Cubic MnPtAgAl from first principles

MnPtAgAl was built from MnCoAgGe (F-43m; itself made from MnPd2Ge by substitution) by replacing Co by Pt, then replacing Ge by Al.

Structure relaxed by PBEsol in the program GPAW. Also run on that structure: r2SCAN+rVV10 (VASP). Relaxed separately: the machine-learned potential MACE-MPA-0.

Computing times, on virtual CPUs of a shared server
Method | k-points | One run
PBEsol (GPAW) | 11×11×11 | 1.9 min on 2 CPUs
r2SCAN+rVV10 (VASP) | 11×11×11 | not given
MACE-MPA-0 | n/a | under 1 s on 1 CPU
One run is the wall time to compute the 4-atom cell from scratch, at fixed geometry with those k-points, plus any analysis of its bands, orbitals and charges, which differs between methods.

The density of states is a broadened average over interpolated bands, and can be 20% or more from the value at the Fermi level itself. The formation energy's elemental references include antiferromagnetic fcc Mn. The Fermi velocity is from interpolated bands, which at times puts it 10 to 20% too low. Bulk MnPtAgAl was computed with parallel spins. At its relaxed geometry under PBEsol, one antiparallel start ends about 70 meV per magnetic atom higher, and no other order was tried.

The crystal is cubic (F-43m). Its primitive cell in JSON:
{"lattice_angstrom": [[0.0, 3.0971, 3.0971], [3.0971, 0.0, 3.0971], [3.0971, 3.0971, 0.0]], "species": ["Mn", "Pt", "Al", "Ag"], "fractional": [[0.5, 0.5, 0.5], [0.25, 0.25, 0.25], [0.0, 0.0, 0.0], [0.75, 0.75, 0.75]]}

Formation energy (eV/atom): PBEsol gives −0.314, MACE-MPA-0 gives −0.382
Spin moment per atom (μB): PBEsol gives 0.97, r2SCAN+rVV10 gives 1.04
Volume per atom (Å³): PBEsol gives 14.85, MACE-MPA-0 gives 15.39
Bulk modulus (GPa): MACE-MPA-0 gives 149
Density of states at E_F (states/eV per atom): PBEsol gives 0.46, r2SCAN+rVV10 gives 0.35
Mean Fermi velocity (10⁵ m/s): PBEsol gives 6.3, r2SCAN+rVV10 gives 8.6

It has no band gap in PBEsol, and the states at the Fermi level are mainly Mn d and Pt d.

At 0 K, MACE-MPA-0 finds no imaginary vibration in a supercell of 32 atoms.